Cubic Hf6Ni16Ge7 from first principles

The starting structure is Materials Project mp-580092.

VASP relaxed the atoms and the lattice in PBE, with PBE PAW potentials (Ni_pv, Ge_d, Hf_pv), a 520 eV cutoff, Gaussian smearing of 0.1 eV and 4×4×4 k-points along the computed cell's own vectors. The spins are collinear and spin–orbit coupling is left out, so no moment has an orbital part. An atom's moment is the part within a sphere round it, so the atoms' moments needn't add up to the cell's.

Computing times, on virtual CPUs of a shared Intel Xeon server
Method | k-points | Work | Runs | Total CPU time
PBE (VASP) | 4×4×4 | 1 cell of 29 atoms, relaxed | 2 | 83 min
A total includes any relaxation, mostly from another method's geometry, and further runs for band edges, spin states, other properties or references, whose cells and meshes can differ.

The PBE formation energy is against the pure elements, each relaxed by the same method, and has no fitted corrections. In a test on known compounds, such values lay typically 0.05 eV per atom from measured enthalpies, and over 0.18 in one case of ten. It doesn't show whether the crystal is stable against other compounds.

The crystal is cubic, Fm-3m (No. 225), with a = 11.592 Å. These and the sites are of the conventional cell, and the computed one has 29 atoms.

Element | Site | Position | Spin moment in PBE (μB)
Ni | 32f | 0.1183, 0.1183, 0.1183 | 0.00
Ni | 32f | 0.1676, 0.1676, 0.3324 | 0.00
Ge | 24d | 0, 1/4, 1/4 | 0.00
Ge | 4a | 0, 0, 0 | 0.00
Hf | 24e | 0, 0, 0.2958 | 0.00

Property | Method and value
Net spin moment of the 29-atom cell | PBE gives 0.00 μB
Formation energy | PBE gives −0.588 eV/atom
Volume | PBE gives 13.43 Å³ per atom

In PBE the state given has no atom with a moment of 0.1 μB or more, and no gap or one of under 0.1 eV. Its spins started with sizes of 1.5 μB on Ni. The crystal was relaxed from a start with parallel spins. No antiparallel start was tried, and one might keep its moments. The relaxation kept the symmetry of the atoms and their starting spins. Any distortions of under 0.02 Å were then averaged out.